Relaxed structures: Mo2WB6

In Mo2WB6, every Mo atom was replaced by Ti, V, Nb or Ta. Each began in the structure of Mo2WB6, and the atoms and the lattice relaxed within its symmetry.

Mo2WB6 (R-3m), relaxed in AM05 (VASP):
{"group": "R-3m", "cell": {"a": 5.264, "c": 9.72}, "sites": [["B", "18g", 0, 0.3368, 0.5], ["Mo", "6c", 0, 0, 0.3467], ["W", "3a", 0, 0, 0]]}

Mo2WB6 (R-3m), relaxed in rSCAN (VASP):
{"group": "R-3m", "cell": {"a": 5.259, "c": 9.873}, "sites": [["B", "18g", 0, 0.3373, 0.5], ["Mo", "6c", 0, 0, 0.3484], ["W", "3a", 0, 0, 0]]}

Mo2WB6 (R-3m), relaxed in rMS-RPBEl (VASP):
{"group": "R-3m", "cell": {"a": 5.275, "c": 9.889}, "sites": [["B", "18g", 0, 0.3371, 0.5], ["Mo", "6c", 0, 0, 0.3474], ["W", "3a", 0, 0, 0]]}

Mo2WB6 (R-3m), relaxed in HISS (our DFT code):
{"group": "R-3m", "cell": {"a": 5.248, "c": 9.694}, "sites": [["B", "18g", 0, 0.3372, 0.5], ["Mo", "6c", 0, 0, 0.3501], ["W", "3a", 0, 0, 0]]}

Ti2WB6 (R-3m), relaxed in PBEsol (our DFT code):
{"group": "R-3m", "cell": {"a": 5.256, "c": 9.484}, "sites": [["B", "18g", 0, 0.332, 0.5], ["Ti", "6c", 0, 0, 0.3339], ["W", "3a", 0, 0, 0]]}

Ti2WB6 (R-3m), relaxed in AM05 (VASP):
{"group": "R-3m", "cell": {"a": 5.257, "c": 9.452}, "sites": [["B", "18g", 0, 0.332, 0.5], ["Ti", "6c", 0, 0, 0.3339], ["W", "3a", 0, 0, 0]]}

Ti2WB6 (R-3m), relaxed in rSCAN (VASP):
{"group": "R-3m", "cell": {"a": 5.258, "c": 9.583}, "sites": [["B", "18g", 0, 0.3321, 0.5], ["Ti", "6c", 0, 0, 0.334], ["W", "3a", 0, 0, 0]]}

Ti2WB6 (R-3m), relaxed in rMS-RPBEl (VASP):
{"group": "R-3m", "cell": {"a": 5.284, "c": 9.614}, "sites": [["B", "18g", 0, 0.3321, 0.5], ["Ti", "6c", 0, 0, 0.3339], ["W", "3a", 0, 0, 0]]}

Ti2WB6 (R-3m), relaxed in HSE06 (our DFT code):
{"group": "R-3m", "cell": {"a": 5.252, "c": 9.515}, "sites": [["B", "18g", 0, 0.3319, 0.5], ["Ti", "6c", 0, 0, 0.334], ["W", "3a", 0, 0, 0]]}

Ti2WB6 (R-3m), relaxed in HISS (our DFT code):
{"group": "R-3m", "cell": {"a": 5.229, "c": 9.478}, "sites": [["B", "18g", 0, 0.3318, 0.5], ["Ti", "6c", 0, 0, 0.334], ["W", "3a", 0, 0, 0]]}

V2WB6 (R-3m), relaxed in PBEsol (our DFT code):
{"group": "R-3m", "cell": {"a": 5.216, "c": 9.203}, "sites": [["B", "18g", 0, 0.3311, 0.5], ["V", "6c", 0, 0, 0.3329], ["W", "3a", 0, 0, 0]]}

V2WB6 (R-3m), relaxed in AM05 (VASP):
{"group": "R-3m", "cell": {"a": 5.219, "c": 9.169}, "sites": [["B", "18g", 0, 0.3311, 0.5], ["V", "6c", 0, 0, 0.3329], ["W", "3a", 0, 0, 0]]}

V2WB6 (R-3m), relaxed in rSCAN (VASP):
{"group": "R-3m", "cell": {"a": 5.22, "c": 9.275}, "sites": [["B", "18g", 0, 0.3311, 0.5], ["V", "6c", 0, 0, 0.3329], ["W", "3a", 0, 0, 0]]}

V2WB6 (R-3m), relaxed in rMS-RPBEl (VASP):
{"group": "R-3m", "cell": {"a": 5.247, "c": 9.296}, "sites": [["B", "18g", 0, 0.3312, 0.5], ["V", "6c", 0, 0, 0.3331], ["W", "3a", 0, 0, 0]]}

V2WB6 (R-3m), relaxed in HSE06 (our DFT code):
{"group": "R-3m", "cell": {"a": 5.218, "c": 9.165}, "sites": [["B", "18g", 0, 0.3308, 0.5], ["V", "6c", 0, 0, 0.3333], ["W", "3a", 0, 0, 0]]}

V2WB6 (R-3m), relaxed in HISS (our DFT code):
{"group": "R-3m", "cell": {"a": 5.199, "c": 9.098}, "sites": [["B", "18g", 0, 0.3306, 0.5], ["V", "6c", 0, 0, 0.3333], ["W", "3a", 0, 0, 0]]}

Nb2WB6 (R-3m), relaxed in AM05 (VASP):
{"group": "R-3m", "cell": {"a": 5.325, "c": 9.779}, "sites": [["B", "18g", 0, 0.3349, 0.5], ["Nb", "6c", 0, 0, 0.3365], ["W", "3a", 0, 0, 0]]}

Nb2WB6 (R-3m), relaxed in rMS-RPBEl (VASP):
{"group": "R-3m", "cell": {"a": 5.332, "c": 9.972}, "sites": [["B", "18g", 0, 0.3356, 0.5], ["Nb", "6c", 0, 0, 0.3388], ["W", "3a", 0, 0, 0]]}

Ta2WB6 (R-3m), relaxed in AM05 (VASP):
{"group": "R-3m", "cell": {"a": 5.307, "c": 9.84}, "sites": [["B", "18g", 0, 0.3351, 0.5], ["Ta", "6c", 0, 0, 0.3378], ["W", "3a", 0, 0, 0]]}

Ta2WB6 (R-3m), relaxed in rSCAN (VASP):
{"group": "R-3m", "cell": {"a": 5.285, "c": 10.063}, "sites": [["B", "18g", 0, 0.3362, 0.5], ["Ta", "6c", 0, 0, 0.3418], ["W", "3a", 0, 0, 0]]}

Ta2WB6 (R-3m), relaxed in rMS-RPBEl (VASP):
{"group": "R-3m", "cell": {"a": 5.303, "c": 10.054}, "sites": [["B", "18g", 0, 0.336, 0.5], ["Ta", "6c", 0, 0, 0.3411], ["W", "3a", 0, 0, 0]]}

Ta2WB6 (R-3m), relaxed in HISS (our DFT code):
{"group": "R-3m", "cell": {"a": 5.252, "c": 10.037}, "sites": [["B", "18g", 0, 0.3364, 0.5], ["Ta", "6c", 0, 0, 0.3436], ["W", "3a", 0, 0, 0]]}

Nb2WB6 (R-3m), held on the lattice of Mo2WB6, relaxed in r2SCAN (our DFT code):
{"group": "R-3m", "cell": {"a": 5.27, "c": 9.853}, "sites": [["B", "18g", 0, 0.3354, 0.5], ["Nb", "6c", 0, 0, 0.3381], ["W", "3a", 0, 0, 0]]}

Nb2WB6 (R-3m), held on the lattice of Mo2WB6, relaxed in PBEsol (our DFT code):
{"group": "R-3m", "cell": {"a": 5.258, "c": 9.777}, "sites": [["B", "18g", 0, 0.3351, 0.5], ["Nb", "6c", 0, 0, 0.3369], ["W", "3a", 0, 0, 0]]}

Nb2WB6 (R-3m), held on the lattice of Mo2WB6, relaxed in AM05 (VASP):
{"group": "R-3m", "cell": {"a": 5.264, "c": 9.72}, "sites": [["B", "18g", 0, 0.3349, 0.5], ["Nb", "6c", 0, 0, 0.3363], ["W", "3a", 0, 0, 0]]}

Nb2WB6 (R-3m), held on the lattice of Mo2WB6, relaxed in rSCAN (VASP):
{"group": "R-3m", "cell": {"a": 5.26, "c": 9.873}, "sites": [["B", "18g", 0, 0.3358, 0.5], ["Nb", "6c", 0, 0, 0.3378], ["W", "3a", 0, 0, 0]]}

Nb2WB6 (R-3m), held on the lattice of Mo2WB6, relaxed in rMS-RPBEl (VASP):
{"group": "R-3m", "cell": {"a": 5.275, "c": 9.89}, "sites": [["B", "18g", 0, 0.3354, 0.5], ["Nb", "6c", 0, 0, 0.3382], ["W", "3a", 0, 0, 0]]}

Nb2WB6 (R-3m), held on the lattice of Mo2WB6, relaxed in HSE06 (our DFT code):
{"group": "R-3m", "cell": {"a": 5.267, "c": 9.744}, "sites": [["B", "18g", 0, 0.3351, 0.5], ["Nb", "6c", 0, 0, 0.3374], ["W", "3a", 0, 0, 0]]}

Nb2WB6 (R-3m), held on the lattice of Mo2WB6, relaxed in HISS (our DFT code):
{"group": "R-3m", "cell": {"a": 5.247, "c": 9.695}, "sites": [["B", "18g", 0, 0.3351, 0.5], ["Nb", "6c", 0, 0, 0.3378], ["W", "3a", 0, 0, 0]]}
